Relaxed structures: RhPt

Films of RhPt with (11-20) faces were cut to different thicknesses. Each has the bulk's composition, and bare surfaces. Indices refer to the conventional cell of the ordered crystal (R-3m). On the cubic axes of the simpler crystal in which Rh and Pt aren't told apart, (11-20) is of the type {110}. The in-plane lattice was held at the bulk's, and all atoms relaxed.

RhPt (R-3m), relaxed in PBE (Quantum ESPRESSO):
{"group": "R-3m", "cell": {"a": 2.764, "c": 13.451}, "sites": [["Pt", "3a", 0, 0, 0], ["Rh", "3b", 0, 0, 0.5]]}

The (11-20) surface of RhPt (R-3m), 5.5 Å film, relaxed in PBE (Quantum ESPRESSO):
8
Lattice="4.7591 -0.0001 0 -1.605 4.5101 0 0 0 17.1462" pbc="T T F"
Pt -0.802 2.255 6.572
Rh 2.38 0 6.694
Pt 0 0 7.793
Rh 1.577 2.255 7.763
Rh 2.38 0 9.383
Pt -0.802 2.255 9.353
Rh 1.577 2.255 10.452
Pt 0 0 10.575

The (11-20) surface of RhPt (R-3m), 6.9 Å film, relaxed in PBE (Quantum ESPRESSO):
10
Lattice="4.7591 -0.0001 0 -1.605 4.5101 0 0 0 18.5283" pbc="T T F"
Pt -0.802 2.255 6.582
Rh 2.38 0 6.664
Pt 0 0 7.789
Rh 1.577 2.255 7.836
Rh 2.38 0 9.264
Pt -0.802 2.255 9.264
Pt 0 0 10.74
Rh 1.577 2.255 10.692
Rh 2.38 0 11.864
Pt -0.802 2.255 11.946

The (11-20) surface of RhPt (R-3m), 8.3 Å film, relaxed in PBE (Quantum ESPRESSO):
12
Lattice="4.7591 -0.0001 0 -1.605 4.5101 0 0 0 19.9104" pbc="T T F"
Pt -0.802 2.255 6.567
Rh 2.38 0 6.665
Pt 0 0 7.777
Rh 1.577 2.255 7.884
Rh 2.38 0 9.266
Pt -0.802 2.255 9.288
Pt 0 0 10.622
Rh 1.577 2.255 10.644
Rh 2.38 0 12.027
Pt -0.802 2.255 12.134
Rh 1.577 2.255 13.246
Pt 0 0 13.343

The (11-20) surface of RhPt (R-3m), 9.7 Å film, relaxed in PBE (Quantum ESPRESSO):
14
Lattice="4.7591 -0.0001 0 -1.605 4.5101 0 0 0 21.2925" pbc="T T F"
Pt -0.802 2.255 6.584
Rh 2.38 0 6.651
Pt 0 0 7.782
Rh 1.577 2.255 7.871
Rh 2.38 0 9.291
Pt -0.802 2.255 9.283
Pt 0 0 10.646
Rh 1.577 2.255 10.646
Rh 2.38 0 12.001
Pt -0.802 2.255 12.01
Rh 1.577 2.255 13.421
Pt 0 0 13.51
Rh 2.38 0 14.642
Pt -0.802 2.255 14.708
